Computed properties of PtCu5 (R-3m)

PtCu5 was built from CoCu5 (R-3m; itself made from NiSi2 by substitution) by replacing Co by Pt.

How was it computed?
We optimised the atoms and lattice with plane-wave PBEsol in VASP, keeping the symmetry. For comparison we relaxed it with the machine-learned potential PET-OMat-S.

Computing times, on virtual CPUs of a shared server
Method | k-points | One run
PBEsol (VASP) | 12×12×12 | 2.1 min on 4 CPUs
rSCAN (VASP) | 12×12×12 | 7.1 min on 12 CPUs
PET-OMat-S | n/a | under 1 s on 1 CPU
One run is the wall time to compute the 6-atom cell from scratch, at fixed geometry with those k-points, plus any analysis of its bands, orbitals and charges, which differs between methods.

A machine-learned potential finds that this structure, once disturbed, distorts and gains at least 404 meV per atom. The density of states is a broadened average over interpolated bands, and can be 20% or more from the value at the Fermi level itself.

Where are the atoms?
data_PtCu5
_symmetry_space_group_name_H-M 'R-3m'
_symmetry_Int_Tables_number 166
_cell_length_a 3.942
_cell_length_b 3.942
_cell_length_c 19.483
_cell_angle_alpha 90
_cell_angle_beta 90
_cell_angle_gamma 120
loop_
_atom_site_label
_atom_site_fract_x
_atom_site_fract_y
_atom_site_fract_z
Pt1 0 0 0.5
Cu1 0 0 0.3717
Cu2 0 0 0.1193
Cu3 0 0 0

What does the calculation predict?
Method | Formation energy (eV/atom) | Volume per atom (Å³) | Density of states at E_F (states/eV per atom)
PBEsol | 0.394 | 14.57 | 0.42
PET-OMat-S | 0.325 | 15.24 | n/a

It has no band gap in PBEsol, and the states at the Fermi level are mainly Cu d and Pt d. The force field EAM has no result, as its cell changes shape by over a third as it relaxes.

What is known of its stability?
At 0 K, PET-OMat-S finds almost no stiffness against one strain. In PBEsol it is unstable against its elements.